CdHg3Sb4S8Cl4 (Pm)

CdHg3Sb4S8Cl4 was built from CdSbS2Cl (Pnma) by replacing 75% of the Cd by Hg in an ordered pattern.

Structure relaxed by PBE in the program VASP. Also run on that structure: the hybrid PBE0@PBE (GPAW). Relaxed separately: the machine-learned potential PET-OMat-S+D3(BJ).

Computing times, on virtual CPUs of a shared server
Method | k-points | One run
PBE (VASP) | 3×6×2 | not given
PBE0@PBE (GPAW) | 1×3×1 | 86 s on 6 CPUs
PET-OMat-S+D3(BJ) | n/a | under 1 s on 1 CPU
One run is the wall time to compute the 20-atom cell from scratch, at fixed geometry with those k-points, plus any analysis of its bands, orbitals and charges, which differs between methods.

The PBE0@PBE k-mesh misses a band edge, which was reached by a step of 0.17 eV along the PBE bands. Spin-orbit coupling is left out of the properties listed below, though the crystal holds Hg. The formation energy's elemental references include the S8 molecule. In PBE, the conduction edge lies off the points of symmetry and was only roughly located, which at times puts the electron mass 10% or more off.

The crystal is monoclinic (Pm). Its primitive cell in POSCAR format:
CdHg3Sb4S8Cl4
1.0
8.9967 0 -0.0071
0 4.0551 0
-0.0121 0 13.7832
S Cl Hg Cd Sb
8 4 3 1 4
Direct
0.2178 0.75 0.1626
0.0658 0.75 0.9009
0.4229 0.25 0.4082
0.5897 0.75 0.5867
0.7708 0.25 0.8367
0.9235 0.25 0.089
0.2941 0.25 0.67
0.7151 0.75 0.3255
0.0555 0.25 0.3924
0.5559 0.25 0.098
0.4292 0.75 0.9035
0.9583 0.75 0.6267
0.982 0.75 0.266
0.5125 0.25 0.7769
0.4847 0.75 0.2226
0.0229 0.25 0.7406
0.8058 0.75 0.9692
0.3263 0.75 0.5327
0.1827 0.25 0.0269
0.6846 0.25 0.4649

At 0 K, PET-OMat-S+D3(BJ) finds a vibration that is very soft or unstable.

Band gap (eV): PBE gives 1.15, PBE0@PBE gives 2.68
Formation energy (eV/atom): PBE gives −0.399, PET-OMat-S+D3(BJ) gives −0.572
Volume per atom (Å³): PBE gives 25.14, PET-OMat-S+D3(BJ) gives 23.35
Harmonic-mean electron mass (m_e): PBE gives 0.361

In PBE the gap is indirect.